Relaxed structures: TiIrO4

One point defect at a time was put into TiIrO4: O vacancy (next to 1 Ir and 2 Ti); Ti vacancy; H interstitial. The perfect cell has 24 atoms. Its lattice was held, and the atoms relaxed.

A neutral Ti vacancy in TiIrO4 (Cmmm), 24-atom cell, relaxed in PBEsol (VASP):
{"group": "Immm", "cell": {"a": 6.415, "b": 6.454, "c": 12.261}, "sites": [["Ir", "4i", 0, 0, 0.1216], ["Ir", "4i", 0, 0, 0.373], ["O", "4g", 0, 0.1837, 0], ["O", "4h", 0, 0.1884, 0.5], ["O", "8l", 0, 0.1926, 0.2479], ["O", "8m", 0.1927, 0.5, 0.3772], ["O", "8m", 0.2084, 0.5, 0.1388], ["Ti", "2b", 0, 0.5, 0.5], ["Ti", "4j", 0, 0.5, 0.2392]]}

A neutral H interstitial in TiIrO4 (Cmmm), 24-atom cell, relaxed in PBEsol (VASP):
25
Lattice="0 6.4153 0 -6.4537 0 0 3.2268 -3.2076 6.1307" pbc="T T T"
O -3.358 1.286 0.061
O -6.273 1.956 0.061
H -5.274 1.952 0.061
Ir -3.279 3.266 0.061
O -0.109 4.397 0.061
O -3.239 5.232 0.061
Ir -0.055 6.365 0.061
O -5.244 -0.046 1.601
Ti -3.278 -0.001 1.569
O -1.317 0.047 1.596
O -4.549 3.347 1.592
O -2.011 3.261 1.585
Ti -0.073 3.394 1.716
Ir -0.054 0.076 3.131
O -3.313 1.315 3.056
O -0.023 2.04 3.085
Ir -3.281 3.284 3.122
O -3.25 -1.167 3.168
O -0.086 4.522 3.198
Ti -3.3 0.186 4.537
O -1.322 0.14 4.662
O 1.216 0.054 4.668
O -2.017 3.162 4.652
Ti -0.051 3.206 4.685
O 1.91 3.254 4.658
